Relaxed structures: Ba2ZrTiO6

In Ba2ZrTiO6, every Ba atom was replaced by Ca, Sr or Pb. Each began in the structure of Ba2ZrTiO6, and the atoms and the lattice relaxed within its symmetry.

Ba2ZrTiO6 (P4/mmm), unstable to distortion according to a learned potential, relaxed in LDA (GPAW):
{"group": "P4/mmm", "cell": {"a": 4.058, "c": 8.058}, "sites": [["Ba", "2h", 0.5, 0.5, 0.2597], ["O", "2e", 0, 0.5, 0.5], ["O", "2f", 0, 0.5, 0], ["O", "2g", 0, 0, 0.2608], ["Ti", "1b", 0, 0, 0.5], ["Zr", "1a", 0, 0, 0]]}

Ba2ZrTiO6 (P4/mmm), unstable to distortion according to a learned potential, relaxed in LDA+U (SIESTA):
{"group": "P4/mmm", "cell": {"a": 4.074, "c": 8.086}, "sites": [["Ba", "2h", 0.5, 0.5, 0.2591], ["O", "2e", 0, 0.5, 0.5], ["O", "2f", 0, 0.5, 0], ["O", "2g", 0, 0, 0.2606], ["Ti", "1b", 0, 0, 0.5], ["Zr", "1a", 0, 0, 0]]}

Ca2ZrTiO6 (P4/mmm), unstable to distortion according to a learned potential, relaxed in LDA (GPAW):
{"group": "P4/mmm", "cell": {"a": 3.948, "c": 7.842}, "sites": [["Ca", "2h", 0.5, 0.5, 0.2681], ["O", "2e", 0, 0.5, 0.5], ["O", "2f", 0, 0.5, 0], ["O", "2g", 0, 0, 0.2613], ["Ti", "1b", 0, 0, 0.5], ["Zr", "1a", 0, 0, 0]]}

Ca2ZrTiO6 (P4/mmm), unstable to distortion according to a learned potential, relaxed in TM (VASP):
{"group": "P4/mmm", "cell": {"a": 4.015, "c": 7.973}, "sites": [["Ca", "2h", 0.5, 0.5, 0.2672], ["O", "2e", 0, 0.5, 0.5], ["O", "2f", 0, 0.5, 0], ["O", "2g", 0, 0, 0.2615], ["Ti", "1b", 0, 0, 0.5], ["Zr", "1a", 0, 0, 0]]}

Ca2ZrTiO6 (P4/mmm), unstable to distortion according to a learned potential, relaxed in LDA+U (SIESTA):
{"group": "P4/mmm", "cell": {"a": 3.967, "c": 7.874}, "sites": [["Ca", "2h", 0.5, 0.5, 0.2667], ["O", "2e", 0, 0.5, 0.5], ["O", "2f", 0, 0.5, 0], ["O", "2g", 0, 0, 0.2611], ["Ti", "1b", 0, 0, 0.5], ["Zr", "1a", 0, 0, 0]]}

Sr2ZrTiO6 (P4/mmm), unstable to distortion according to a learned potential, relaxed in LDA (GPAW):
{"group": "P4/mmm", "cell": {"a": 3.989, "c": 7.921}, "sites": [["O", "2e", 0, 0.5, 0.5], ["O", "2f", 0, 0.5, 0], ["O", "2g", 0, 0, 0.2607], ["Sr", "2h", 0.5, 0.5, 0.263], ["Ti", "1b", 0, 0, 0.5], ["Zr", "1a", 0, 0, 0]]}

Sr2ZrTiO6 (P4/mmm), unstable to distortion according to a learned potential, relaxed in TM (VASP):
{"group": "P4/mmm", "cell": {"a": 4.056, "c": 8.052}, "sites": [["O", "2e", 0, 0.5, 0.5], ["O", "2f", 0, 0.5, 0], ["O", "2g", 0, 0, 0.2611], ["Sr", "2h", 0.5, 0.5, 0.2629], ["Ti", "1b", 0, 0, 0.5], ["Zr", "1a", 0, 0, 0]]}

Sr2ZrTiO6 (P4/mmm), unstable to distortion according to a learned potential, relaxed in LDA+U (SIESTA):
{"group": "P4/mmm", "cell": {"a": 4.008, "c": 7.952}, "sites": [["O", "2e", 0, 0.5, 0.5], ["O", "2f", 0, 0.5, 0], ["O", "2g", 0, 0, 0.2606], ["Sr", "2h", 0.5, 0.5, 0.262], ["Ti", "1b", 0, 0, 0.5], ["Zr", "1a", 0, 0, 0]]}

Pb2ZrTiO6 (P4/mmm), unstable to distortion according to a learned potential, relaxed in LDA (GPAW):
{"group": "P4/mmm", "cell": {"a": 4.009, "c": 7.946}, "sites": [["O", "2e", 0, 0.5, 0.5], ["O", "2f", 0, 0.5, 0], ["O", "2g", 0, 0, 0.2617], ["Pb", "2h", 0.5, 0.5, 0.263], ["Ti", "1b", 0, 0, 0.5], ["Zr", "1a", 0, 0, 0]]}

Pb2ZrTiO6 (P4/mmm), unstable to distortion according to a learned potential, relaxed in TM (VASP):
{"group": "P4/mmm", "cell": {"a": 4.074, "c": 8.072}, "sites": [["O", "2e", 0, 0.5, 0.5], ["O", "2f", 0, 0.5, 0], ["O", "2g", 0, 0, 0.2622], ["Pb", "2h", 0.5, 0.5, 0.2633], ["Ti", "1b", 0, 0, 0.5], ["Zr", "1a", 0, 0, 0]]}

Pb2ZrTiO6 (P4/mmm), unstable to distortion according to a learned potential, relaxed in LDA+U (SIESTA):
{"group": "P4/mmm", "cell": {"a": 4.034, "c": 7.989}, "sites": [["O", "2e", 0, 0.5, 0.5], ["O", "2f", 0, 0.5, 0], ["O", "2g", 0, 0, 0.2614], ["Pb", "2h", 0.5, 0.5, 0.2618], ["Ti", "1b", 0, 0, 0.5], ["Zr", "1a", 0, 0, 0]]}

Sr2ZrTiO6 (P4/mmm), held on the lattice of Ba2ZrTiO6, relaxed in r2SCAN (VASP):
{"group": "P4/mmm", "cell": {"a": 4.12, "c": 8.169}, "sites": [["O", "2e", 0, 0.5, 0.5], ["O", "2f", 0, 0.5, 0], ["O", "2g", 0, 0, 0.2624], ["Sr", "2h", 0.5, 0.5, 0.2653], ["Ti", "1b", 0, 0, 0.5], ["Zr", "1a", 0, 0, 0]]}

Sr2ZrTiO6 (P4/mmm), held on the lattice of Ba2ZrTiO6, relaxed in PBEsol (VASP):
{"group": "P4/mmm", "cell": {"a": 4.095, "c": 8.121}, "sites": [["O", "2e", 0, 0.5, 0.5], ["O", "2f", 0, 0.5, 0], ["O", "2g", 0, 0, 0.2622], ["Sr", "2h", 0.5, 0.5, 0.2654], ["Ti", "1b", 0, 0, 0.5], ["Zr", "1a", 0, 0, 0]]}

Sr2ZrTiO6 (P4/mmm), held on the lattice of Ba2ZrTiO6, relaxed in LDA (GPAW):
{"group": "P4/mmm", "cell": {"a": 4.058, "c": 8.058}, "sites": [["O", "2e", 0, 0.5, 0.5], ["O", "2f", 0, 0.5, 0], ["O", "2g", 0, 0, 0.2614], ["Sr", "2h", 0.5, 0.5, 0.2646], ["Ti", "1b", 0, 0, 0.5], ["Zr", "1a", 0, 0, 0]]}

Sr2ZrTiO6 (P4/mmm), held on the lattice of Ba2ZrTiO6, relaxed in TM (VASP):
{"group": "P4/mmm", "cell": {"a": 4.121, "c": 8.174}, "sites": [["O", "2e", 0, 0.5, 0.5], ["O", "2f", 0, 0.5, 0], ["O", "2g", 0, 0, 0.2617], ["Sr", "2h", 0.5, 0.5, 0.2644], ["Ti", "1b", 0, 0, 0.5], ["Zr", "1a", 0, 0, 0]]}

Sr2ZrTiO6 (P4/mmm), held on the lattice of Ba2ZrTiO6, relaxed in LDA+U (SIESTA):
{"group": "P4/mmm", "cell": {"a": 4.074, "c": 8.086}, "sites": [["O", "2e", 0, 0.5, 0.5], ["O", "2f", 0, 0.5, 0], ["O", "2g", 0, 0, 0.2611], ["Sr", "2h", 0.5, 0.5, 0.2634], ["Ti", "1b", 0, 0, 0.5], ["Zr", "1a", 0, 0, 0]]}
